Relaxed structures: In2PSb

In In2PSb, a fraction x of the In atoms was replaced by Ga. Every composition used one cell of 8 atoms with 4 of these sites, and the atoms and the lattice relaxed.

In2PSb (I-42d), relaxed in BEEF-vdW (VASP):
{"group": "I-42d", "cell": {"a": 6.344, "c": 12.569}, "sites": [["In", "8d", 0.2157, 0.75, 0.625], ["P", "4b", 0, 0, 0.5], ["Sb", "4a", 0, 0, 0]]}

In3GaP2Sb2 (C2), relaxed in PBEsol (our DFT code):
{"group": "C2", "cell": {"a": 13.471, "b": 6.104, "c": 6.092, "beta": 116.3}, "sites": [["Ga", "2b", 0, 0.1617, 0.5], ["In", "2a", 0, 0.5915, 0], ["In", "4c", 0.2498, 0.1212, 0.2841], ["P", "4c", 0.1197, 0.3638, 0.3814], ["Sb", "4c", 0.1204, 0.8884, 0.8573]]}

In3GaP2Sb2 (C2), relaxed in LDA (CP2K):
{"group": "C2", "cell": {"a": 13.383, "b": 6.054, "c": 6.044, "beta": 116.29}, "sites": [["Ga", "2b", 0, 0.1605, 0.5], ["In", "2a", 0, 0.5923, 0], ["In", "4c", 0.2498, 0.1216, 0.2836], ["P", "4c", 0.1196, 0.3637, 0.3816], ["Sb", "4c", 0.1205, 0.8883, 0.8577]]}

InGaPSb (Cc), relaxed in HSE06 (our DFT code):
{"group": "Cc", "cell": {"a": 8.523, "b": 8.522, "c": 7.261, "beta": 125.14}, "sites": [["Ga", "4a", 0.4837, 0.1061, 0.7502], ["In", "4a", 0.0183, 0.1406, 0.7498], ["P", "4a", 0.3859, 0.1131, 0.0001], ["Sb", "4a", 0.3621, 0.3631, 0.4998]]}

InGaPSb (Cc), relaxed in PBEsol (our DFT code):
{"group": "Cc", "cell": {"a": 8.486, "b": 8.485, "c": 7.224, "beta": 125.16}, "sites": [["Ga", "4a", 0.4834, 0.1053, 0.7503], ["In", "4a", 0.0188, 0.1406, 0.7497], ["P", "4a", 0.3862, 0.113, 0.0002], ["Sb", "4a", 0.3616, 0.3625, 0.4998]]}

InGaPSb (Cc), relaxed in r2SCAN (our DFT code):
{"group": "Cc", "cell": {"a": 8.524, "b": 8.522, "c": 7.256, "beta": 125.14}, "sites": [["Ga", "4a", 0.4836, 0.1058, 0.7503], ["In", "4a", 0.0185, 0.1407, 0.7498], ["P", "4a", 0.3864, 0.1124, 0.0002], ["Sb", "4a", 0.3615, 0.3627, 0.4998]]}

InGaPSb (Cc), relaxed in BEEF-vdW (VASP):
{"group": "Cc", "cell": {"a": 8.669, "b": 8.668, "c": 7.372, "beta": 125.2}, "sites": [["Ga", "4a", 0.483, 0.105, 0.7503], ["In", "4a", 0.0188, 0.1407, 0.7497], ["P", "4a", 0.3864, 0.1128, 0.0003], ["Sb", "4a", 0.3617, 0.3624, 0.4997]]}

InGaPSb (Cc), relaxed in LDA (CP2K):
{"group": "Cc", "cell": {"a": 8.419, "b": 8.418, "c": 7.175, "beta": 125.14}, "sites": [["Ga", "4a", 0.4837, 0.1058, 0.7503], ["In", "4a", 0.0183, 0.1405, 0.7497], ["P", "4a", 0.3862, 0.1128, 0.0001], ["Sb", "4a", 0.3618, 0.3627, 0.4999]]}

Ga2PSb (I-42d), relaxed in BEEF-vdW (VASP):
{"group": "I-42d", "cell": {"a": 5.891, "c": 11.668}, "sites": [["Ga", "8d", 0.212, 0.75, 0.625], ["P", "4b", 0, 0, 0.5], ["Sb", "4a", 0, 0, 0]]}
